Relaxed structures: Cu2ZnGeS4

In Cu2ZnGeS4, one S atom in 16 (site 2 of 3) was replaced by Se, Br or Te. All runs used one cell of 32 atoms, in which the atoms and the lattice relaxed.

Cu2ZnGeS4 (Pmn21), relaxed in SG4 (VASP):
{"group": "Pmn2_1", "cell": {"a": 7.365, "b": 6.426, "c": 6.125}, "sites": [["Cu", "4b", 0.2487, 0.1711, 0.0015], ["Ge", "2a", 0, 0.6673, 0.9931], ["S", "2a", 0, 0.3384, 0.8733], ["S", "2a", 0, 0.68, 0.3603], ["S", "4b", 0.2452, 0.8401, 0.869], ["Zn", "2a", 0, 0.3442, 0.4931]]}

Se substituting for S (site 2 of 3) in Cu2ZnGeS4 (Pmn21), 1 in 16, relaxed in HSE06 (our DFT code):
32
Lattice="0 6.5636 6.2333 0 -6.5625 6.232 7.4788 0.0006 6.2327" pbc="T T T"
Cu 1.989 1.07 3.057
Zn 0 -2.256 3.181
S 1.945 -1.086 3.912
Se 0 2.093 3.976
Cu 1.873 -1.106 6.227
Cu 5.623 -1.137 6.228
Ge 0 -4.377 6.276
Ge 0 2.182 6.327
Zn 3.729 2.272 6.282
S 1.819 -5.486 6.996
S 0 -2.262 6.996
S 5.66 1.077 6.996
S 3.738 -2.122 7.15
S 1.816 1.082 7.055
S 0 4.291 7.055
Cu 5.489 1.07 9.289
Zn 0 -2.195 9.356
Ge 3.732 -2.184 9.391
Cu 1.876 1.127 9.362
Ge 3.747 4.379 9.392
S 1.935 -1.071 10.148
S 5.534 -1.086 10.145
S 5.544 5.492 10.148
S 3.752 -4.278 10.151
S 3.727 2.285 10.151
S 0 2.131 10.269
Cu 1.856 -1.136 12.461
Cu 5.606 -1.106 12.46
Zn 3.75 2.272 12.515
S 5.662 1.082 13.288
S 3.741 -2.121 13.382
Cu 5.603 1.128 15.595

Se substituting for S (site 2 of 3) in Cu2ZnGeS4 (Pmn21), 1 in 16, relaxed in PBEsol (our DFT code):
32
Lattice="0 6.4498 6.1567 0 -6.4461 6.1528 7.3986 0.0019 6.1548" pbc="T T T"
Cu 1.971 1.043 3.018
Zn 0 -2.201 3.137
S 1.9 -1.039 3.893
Se 0 2.047 3.881
Cu 1.855 -1.082 6.15
Ge 0 -4.293 6.199
Cu 5.56 -1.113 6.151
Ge 0 2.154 6.249
Zn 3.686 2.218 6.198
S 1.828 -5.422 6.934
S 0 -2.15 6.903
S 5.571 1.026 6.936
S 3.698 -2.066 7.008
S 1.822 1.032 6.995
S 0 4.287 6.965
Zn 0 -2.128 9.232
Cu 5.427 1.045 9.172
Cu 1.851 1.106 9.245
Ge 3.691 -2.15 9.272
Ge 3.708 4.298 9.274
S 3.715 -4.269 10.02
S 5.499 -1.037 10.048
S 3.684 2.179 10.022
S 1.889 -1.018 10.052
S 0 2.079 10.094
S 5.51 5.43 10.054
Cu 1.839 -1.111 12.306
Cu 5.544 -1.08 12.304
Zn 3.712 2.22 12.353
S 5.577 1.034 13.15
S 3.7 -2.064 13.163
Cu 5.548 1.108 15.4

Se substituting for S (site 2 of 3) in Cu2ZnGeS4 (Pmn21), 1 in 16, relaxed in r2SCAN (our DFT code):
32
Lattice="0 6.5021 6.1983 0 -6.4991 6.1951 7.4348 0.0015 6.1967" pbc="T T T"
Cu 1.981 1.051 3.037
Zn 0 -2.223 3.159
S 1.921 -1.061 3.909
Se 0 2.071 3.93
Ge 0 -4.33 6.24
Cu 1.865 -1.089 6.19
Cu 5.587 -1.119 6.191
Zn 3.706 2.239 6.241
Ge 0 2.169 6.291
S 1.824 -5.451 6.974
S 0 -2.198 6.952
S 1.819 1.055 7.032
S 5.611 1.05 6.975
S 0 4.293 7.013
S 3.716 -2.093 7.08
Cu 5.454 1.053 9.234
Zn 0 -2.154 9.296
Ge 3.709 -2.167 9.335
Cu 1.86 1.112 9.305
Ge 3.725 4.334 9.337
S 3.732 -4.276 10.089
S 5.514 -1.06 10.105
S 1.909 -1.042 10.109
S 3.703 2.225 10.091
S 5.525 5.459 10.111
S 0 2.104 10.185
Cu 1.848 -1.117 12.388
Cu 5.57 -1.088 12.386
Zn 3.729 2.241 12.438
S 5.616 1.057 13.229
S 3.718 -2.091 13.277
Cu 5.574 1.113 15.502

Se substituting for S (site 2 of 3) in Cu2ZnGeS4 (Pmn21), 1 in 16, relaxed in r2SCAN+D3(BJ) (our DFT code):
32
Lattice="0 6.4633 6.1669 0 -6.4601 6.1635 7.3897 0.0016 6.1652" pbc="T T T"
Cu 1.97 1.045 3.019
Zn 0 -2.208 3.144
S 1.906 -1.052 3.891
Se 0 2.058 3.908
Ge 0 -4.305 6.208
Cu 1.853 -1.083 6.156
Cu 5.554 -1.113 6.158
Zn 3.683 2.225 6.21
Ge 0 2.156 6.259
S 1.815 -5.421 6.938
S 0 -2.182 6.918
S 5.575 1.041 6.94
S 3.694 -2.079 7.043
S 1.811 1.046 6.998
S 0 4.27 6.98
Zn 0 -2.139 9.249
Cu 5.42 1.047 9.184
Ge 3.687 -2.153 9.288
Cu 1.85 1.106 9.256
Ge 3.703 4.308 9.29
S 3.709 -4.253 10.04
S 3.68 2.209 10.042
S 5.484 -1.051 10.056
S 1.896 -1.032 10.06
S 0 2.091 10.131
S 5.494 5.429 10.061
Cu 1.836 -1.112 12.323
Cu 5.537 -1.082 12.321
Zn 3.707 2.227 12.375
S 3.696 -2.078 13.208
S 5.579 1.048 13.163
Cu 5.54 1.107 15.422

Br substituting for S (site 2 of 3) in Cu2ZnGeS4 (Pmn21), 1 in 16, spin-polarized, relaxed in HSE06 (our DFT code):
32
Lattice="0 6.579 6.3309 0 -6.5623 6.3133 7.4692 0.0083 6.3221" pbc="T T T"
Cu 2.149 0.991 2.962
Zn 0 -2.217 3.287
Br 0 2.129 3.701
S 1.976 -1.062 3.998
Cu 5.639 -1.172 6.328
Cu 1.919 -1.057 6.325
Ge 0 -4.37 6.35
Zn 3.687 2.278 6.401
Ge 0 2.199 6.533
S 1.834 -5.495 7.011
S 0 -2.22 6.996
S 5.635 1.075 7.02
S 3.739 -2.127 7.283
S 1.865 1.066 7.265
S 0 4.357 7.287
Zn 0 -2.057 9.321
Cu 5.32 1 9.284
Ge 3.719 -2.179 9.529
Ge 3.751 4.391 9.538
Cu 1.906 1.131 9.576
S 3.707 -4.261 10.327
S 1.908 -1.095 10.314
S 5.493 -1.054 10.32
S 3.762 2.31 10.336
S 5.561 5.476 10.323
S 0 2.161 10.438
Cu 5.55 -1.048 12.647
Cu 1.83 -1.163 12.65
Zn 3.782 2.286 12.723
S 3.73 -2.119 13.605
S 5.605 1.074 13.587
Cu 5.563 1.139 15.898

Br substituting for S (site 2 of 3) in Cu2ZnGeS4 (Pmn21), 1 in 16, spin-polarized, relaxed in PBEsol (our DFT code):
32
Lattice="0 6.4719 6.2343 0 -6.4566 6.2182 7.398 0.0076 6.2263" pbc="T T T"
Cu 2.121 0.971 2.937
Zn 0 -2.174 3.219
Br 0 2.103 3.643
S 1.92 -1.018 3.965
Cu 5.576 -1.149 6.232
Cu 1.898 -1.046 6.23
Ge 0 -4.3 6.269
Zn 3.651 2.219 6.297
Ge 0 2.155 6.403
S 1.848 -5.445 6.941
S 0 -2.114 6.89
S 5.55 1.019 6.949
S 3.705 -2.081 7.105
S 0 4.347 7.147
S 1.876 1.01 7.178
Zn 0 -1.968 9.184
Cu 5.277 0.978 9.163
Ge 3.69 -2.144 9.375
Cu 1.881 1.107 9.431
Ge 3.708 4.32 9.383
S 3.68 -4.253 10.165
S 1.874 -1.04 10.194
S 5.478 -1.01 10.191
S 0 2.105 10.233
S 3.718 2.211 10.174
S 5.524 5.424 10.202
Cu 1.823 -1.141 12.458
Cu 5.5 -1.038 12.456
Zn 3.747 2.227 12.524
S 3.693 -2.073 13.332
S 5.522 1.018 13.404
Cu 5.517 1.115 15.658

Br substituting for S (site 2 of 3) in Cu2ZnGeS4 (Pmn21), 1 in 16, spin-polarized, relaxed in r2SCAN (our DFT code):
32
Lattice="0 6.522 6.2914 0 -6.503 6.2713 7.4272 0.0095 6.2814" pbc="T T T"
Cu 2.15 0.971 2.948
Zn 0 -2.188 3.258
Br 0 2.116 3.649
S 1.946 -1.035 3.992
Ge 0 -4.328 6.316
Cu 5.601 -1.156 6.285
Cu 1.909 -1.039 6.283
Zn 3.663 2.245 6.355
Ge 0 2.184 6.474
S 0 -2.155 6.949
S 1.843 -5.468 6.986
S 5.584 1.045 6.996
S 3.718 -2.101 7.2
S 1.865 1.041 7.239
S 0 4.356 7.232
Cu 5.278 0.981 9.229
Zn 0 -2.003 9.259
Ge 3.701 -2.16 9.462
Cu 1.892 1.113 9.517
Ge 3.726 4.353 9.472
S 3.691 -4.258 10.258
S 1.886 -1.065 10.272
S 5.481 -1.026 10.273
S 0 2.135 10.349
S 3.736 2.255 10.268
S 5.541 5.447 10.282
Cu 1.827 -1.146 12.566
Cu 5.518 -1.03 12.564
Zn 3.764 2.254 12.637
S 3.709 -2.092 13.481
S 5.562 1.051 13.52
Cu 5.536 1.123 15.798

Br substituting for S (site 2 of 3) in Cu2ZnGeS4 (Pmn21), 1 in 16, spin-polarized, relaxed in r2SCAN+D3(BJ) (our DFT code):
32
Lattice="0 6.4832 6.2622 0 -6.462 6.2398 7.3801 0.0106 6.251" pbc="T T T"
Cu 2.134 0.968 2.929
Zn 0 -2.172 3.247
Br 0 2.098 3.629
S 1.93 -1.024 3.975
Cu 1.897 -1.03 6.25
Ge 0 -4.301 6.285
Cu 5.566 -1.152 6.25
Zn 3.637 2.233 6.324
Ge 0 2.174 6.437
S 1.834 -5.437 6.949
S 0 -2.139 6.915
S 5.546 1.035 6.96
S 3.693 -2.086 7.165
S 1.851 1.036 7.206
S 0 4.331 7.202
Zn 0 -1.988 9.212
Cu 5.246 0.979 9.18
Ge 3.679 -2.144 9.417
Ge 3.701 4.329 9.428
Cu 1.881 1.109 9.472
S 3.666 -4.231 10.211
S 1.872 -1.056 10.225
S 5.45 -1.013 10.226
S 3.714 2.241 10.223
S 5.508 5.416 10.236
S 0 2.122 10.299
Cu 1.814 -1.141 12.501
Cu 5.483 -1.019 12.501
Zn 3.743 2.243 12.575
S 3.687 -2.075 13.416
S 5.529 1.047 13.457
Cu 5.499 1.119 15.723

Te substituting for S (site 2 of 3) in Cu2ZnGeS4 (Pmn21), 1 in 16, relaxed in HSE06 (our DFT code):
32
Lattice="0 6.5867 6.2744 0 -6.586 6.2737 7.5096 0.0003 6.274" pbc="T T T"
Cu 2.113 1.018 3.008
Zn 0 -2.247 3.236
S 1.983 -1.099 3.939
Te 0 2.058 3.936
Ge 0 -4.384 6.316
Cu 5.655 -1.165 6.273
Cu 1.902 -1.088 6.265
Zn 3.727 2.284 6.326
Ge 0 2.192 6.455
S 1.836 -5.509 6.999
S 0 -2.245 6.992
S 5.674 1.077 6.999
S 3.751 -2.133 7.207
S 1.832 1.084 7.151
S 0 4.315 7.153
Cu 5.396 1.018 9.282
Zn 0 -2.101 9.353
Ge 3.735 -2.203 9.455
Cu 1.882 1.134 9.454
Ge 3.775 4.383 9.455
S 3.782 -4.291 10.23
S 1.95 -1.067 10.224
S 5.527 -1.099 10.213
S 3.728 2.295 10.23
S 5.559 5.519 10.224
S 0 2.149 10.349
Cu 1.855 -1.165 12.547
Cu 5.608 -1.088 12.539
Zn 3.783 2.284 12.6
S 5.677 1.085 13.425
S 3.759 -2.133 13.481
Cu 5.627 1.135 15.728

Te substituting for S (site 2 of 3) in Cu2ZnGeS4 (Pmn21), 1 in 16, relaxed in PBEsol (our DFT code):
32
Lattice="0 6.4747 6.1949 0 -6.4703 6.1902 7.4323 0.0022 6.1925" pbc="T T T"
Cu 2.097 0.989 2.97
Zn 0 -2.191 3.192
Te 0 2.027 3.846
S 1.94 -1.055 3.916
Ge 0 -4.302 6.24
Cu 1.883 -1.064 6.184
Cu 5.593 -1.141 6.195
Zn 3.684 2.23 6.238
Ge 0 2.167 6.374
S 1.852 -5.451 6.933
S 0 -2.128 6.894
S 5.581 1.021 6.935
S 3.713 -2.076 7.057
S 1.838 1.034 7.081
S 0 4.316 7.057
Zn 0 -2.021 9.225
Cu 5.336 0.991 9.163
Ge 3.692 -2.171 9.328
Cu 1.852 1.113 9.329
Ge 3.74 4.302 9.331
S 3.75 -4.284 10.091
S 5.492 -1.052 10.109
S 1.905 -1.011 10.127
S 3.683 2.188 10.094
S 5.527 5.462 10.129
S 0 2.098 10.171
Cu 1.839 -1.139 12.387
Cu 5.549 -1.062 12.376
Zn 3.748 2.232 12.43
S 3.719 -2.074 13.249
S 5.594 1.037 13.274
Cu 5.58 1.115 15.521

Te substituting for S (site 2 of 3) in Cu2ZnGeS4 (Pmn21), 1 in 16, relaxed in r2SCAN (our DFT code):
32
Lattice="0 6.5281 6.2385 0 -6.5246 6.2348 7.4701 0.0017 6.2366" pbc="T T T"
Cu 2.104 1 2.993
Zn 0 -2.214 3.215
S 1.962 -1.077 3.934
Te 0 2.05 3.892
Cu 1.895 -1.073 6.226
Cu 5.621 -1.146 6.236
Ge 0 -4.34 6.28
Zn 3.707 2.251 6.282
Ge 0 2.182 6.419
S 0 -2.178 6.945
S 1.846 -5.48 6.977
S 5.624 1.047 6.978
S 3.732 -2.106 7.132
S 1.836 1.057 7.122
S 0 4.321 7.109
Cu 5.366 1.001 9.23
Zn 0 -2.049 9.292
Ge 3.712 -2.188 9.395
Cu 1.864 1.119 9.392
Ge 3.758 4.339 9.397
S 3.768 -4.292 10.164
S 5.508 -1.076 10.17
S 1.927 -1.035 10.185
S 3.702 2.234 10.166
S 5.544 5.491 10.187
S 0 2.123 10.263
Cu 1.849 -1.144 12.472
Cu 5.576 -1.071 12.463
Zn 3.764 2.252 12.519
S 3.738 -2.104 13.369
S 5.634 1.059 13.359
Cu 5.606 1.121 15.629

Te substituting for S (site 2 of 3) in Cu2ZnGeS4 (Pmn21), 1 in 16, relaxed in SG4 (VASP):
32
Lattice="0 6.4711 6.1917 0 -6.4656 6.186 7.4169 0.0028 6.1889" pbc="T T T"
Cu 2.104 0.993 2.955
Zn 0 -2.193 3.199
Te 0 2.014 3.846
S 1.941 -1.051 3.909
Ge 0 -4.299 6.238
Cu 1.878 -1.063 6.175
Cu 5.585 -1.15 6.188
Zn 3.673 2.237 6.241
Ge 0 2.166 6.372
S 1.843 -5.447 6.916
S 0 -2.137 6.888
S 5.574 1.022 6.919
S 3.703 -2.071 7.065
S 1.83 1.036 7.076
S 0 4.302 7.06
Cu 5.313 0.996 9.144
Zn 0 -2.028 9.218
Ge 3.684 -2.166 9.326
Cu 1.852 1.115 9.323
Ge 3.733 4.302 9.329
S 3.742 -4.267 10.091
S 1.905 -1.013 10.117
S 5.476 -1.049 10.098
S 3.675 2.201 10.094
S 5.512 5.455 10.12
S 0 2.097 10.176
Cu 1.832 -1.147 12.376
Cu 5.539 -1.06 12.364
Zn 3.744 2.24 12.43
S 3.713 -2.068 13.254
S 5.587 1.038 13.265
Cu 5.565 1.118 15.512

Te substituting for S (site 2 of 3) in Cu2ZnGeS4 (Pmn21), 1 in 16, relaxed in r2SCAN+D3(BJ) (our DFT code):
32
Lattice="0 6.4891 6.207 0 -6.4853 6.2029 7.4243 0.0019 6.2049" pbc="T T T"
Cu 2.095 0.993 2.973
Zn 0 -2.198 3.201
S 1.948 -1.068 3.916
Te 0 2.037 3.871
Ge 0 -4.314 6.249
Cu 1.883 -1.066 6.192
Cu 5.588 -1.141 6.202
Zn 3.682 2.237 6.251
Ge 0 2.17 6.386
S 1.837 -5.45 6.939
S 0 -2.162 6.91
S 5.587 1.037 6.942
S 3.709 -2.092 7.095
S 1.828 1.048 7.087
S 0 4.299 7.077
Zn 0 -2.033 9.242
Cu 5.33 0.995 9.178
Ge 3.689 -2.175 9.348
Cu 1.852 1.113 9.344
Ge 3.735 4.313 9.35
S 3.745 -4.269 10.116
S 5.477 -1.066 10.121
S 1.912 -1.026 10.136
S 3.679 2.219 10.118
S 5.512 5.461 10.138
S 0 2.11 10.21
Cu 1.836 -1.14 12.407
Cu 5.541 -1.064 12.397
Zn 3.742 2.239 12.456
S 3.715 -2.09 13.3
S 5.597 1.05 13.292
Cu 5.572 1.115 15.549
